Relaxed structures: Hf8C2N3

Films of Hf8C2N3 were cut with (100) or (110) faces. Each has the bulk's composition, and bare surfaces. Indices refer to the conventional cell of the ordered crystal (C2/m). The in-plane lattice was held at the bulk's, and all atoms relaxed.

Hf8C2N3 (C2/m), relaxed in PBEsol:
{"group": "C2/m", "cell": {"a": 10.48, "b": 6.427, "c": 5.513, "beta": 91.01}, "sites": [["C", "4i", 0.2415, 0.5, 0.9994], ["Hf", "4i", 0.1172, 0, 0.6756], ["Hf", "4i", 0.1217, 0.5, 0.6611], ["Hf", "8j", 0.1281, 0.2447, 0.1657], ["N", "2a", 0, 0, 0], ["N", "4h", 0, 0.2491, 0.5]]}

The (100) surface of Hf8C2N3 (C2/m), 10.5 Å film, relaxed in r2SCAN:
26
Lattice="5.5467 0 0 0 6.4648 0 0 0 23.3013" pbc="T T F"
C 0.021 0 6.774
Hf 3.712 0 7.656
Hf 1.037 1.597 7.694
Hf 1.037 4.868 7.694
Hf 3.72 3.232 7.854
N 0.06 3.232 8.891
N 2.902 1.666 9.064
N 2.902 4.799 9.064
Hf 2.013 0 10.281
Hf 1.869 3.232 10.254
Hf 4.744 1.643 10.378
Hf 4.744 4.822 10.378
C 0.171 0 11.585
C 0.108 3.232 11.716
Hf 1.081 1.589 12.923
Hf 1.081 4.875 12.923
Hf 3.957 0 13.047
Hf 3.813 3.232 13.02
N 2.923 1.566 14.237
N 2.923 4.898 14.237
N 0.219 0 14.41
Hf 2.106 0 15.448
Hf 4.789 1.635 15.608
Hf 2.114 3.232 15.646
Hf 4.789 4.83 15.608
C 0.258 3.232 16.527

The (100) surface of Hf8C2N3 (C2/m), 10.5 Å film, relaxed in PBEsol:
26
Lattice="5.5131 0 0 0 6.4275 0 0 0 23.3013" pbc="T T F"
C 0.04 0 6.809
Hf 3.703 0 7.719
Hf 1.022 1.611 7.722
Hf 1.022 4.817 7.722
Hf 3.719 3.214 7.881
N 0.07 3.214 8.95
N 2.867 1.643 9.076
N 2.867 4.784 9.076
Hf 2.002 0 10.3
Hf 1.869 3.214 10.267
Hf 4.712 1.636 10.377
Hf 4.712 4.792 10.377
C 0.162 0 11.577
C 0.116 3.214 11.724
Hf 1.078 1.578 12.924
Hf 1.078 4.849 12.924
Hf 3.922 0 13.035
Hf 3.789 3.214 13.001
N 2.923 1.571 14.225
N 2.923 4.857 14.225
N 0.207 0 14.351
Hf 2.071 0 15.42
Hf 4.769 1.603 15.579
Hf 2.088 3.214 15.582
Hf 4.769 4.825 15.579
C 0.237 3.214 16.492

The (110) surface of Hf8C2N3 (C2/m), 11.0 Å film, relaxed in r2SCAN:
26
Lattice="5.5467 -0.006 0 -0.0997 6.1921 0 0 0 22.6233" pbc="T T F"
Hf 1.774 0.566 6.624
Hf 0.985 3.676 6.662
C 5.397 5.671 6.967
N 2.795 2.529 7.192
Hf 4.692 1.407 7.879
Hf 3.713 4.417 7.9
N 0.038 3.393 8.546
Hf 0.923 5.378 9.22
Hf 1.83 2.257 9.259
N 2.808 4.227 9.916
C 0.01 1.06 9.981
Hf 4.677 3.07 10.61
Hf 3.627 6.168 10.641
Hf 0.959 0.888 12.014
Hf 1.908 3.982 11.982
C 0.078 2.904 12.643
N 2.728 5.924 12.707
Hf 3.805 1.701 13.364
Hf 4.613 4.772 13.403
N 0.05 0.571 14.077
Hf 0.943 2.551 14.744
Hf 1.823 5.733 14.723
N 2.841 1.429 15.431
C 0.139 4.479 15.657
Hf 4.651 0.282 15.961
Hf 3.861 3.392 15.999

The (110) surface of Hf8C2N3 (C2/m), 11.0 Å film, relaxed in PBEsol:
26
Lattice="5.5131 0.0002 0 -0.0922 6.1461 0 0 0 22.6233" pbc="T T F"
Hf 1.799 0.542 6.674
Hf 0.99 3.634 6.687
C 5.389 5.628 7.017
N 2.783 2.495 7.21
Hf 4.669 1.404 7.899
Hf 3.699 4.381 7.925
N 0.047 3.362 8.575
Hf 0.917 5.327 9.238
Hf 1.826 2.25 9.275
N 2.788 4.194 9.935
C 0.019 1.051 9.988
Hf 4.649 3.058 10.61
Hf 3.609 6.13 10.638
Hf 0.957 0.877 12.013
Hf 1.904 3.951 11.986
C 0.074 2.883 12.635
N 2.725 5.887 12.688
Hf 3.779 1.685 13.348
Hf 4.596 4.754 13.386
N 0.046 0.572 14.048
Hf 0.937 2.531 14.725
Hf 1.815 5.701 14.699
N 2.822 1.44 15.414
C 0.124 4.453 15.606
Hf 4.615 0.301 15.936
Hf 3.807 3.393 15.949
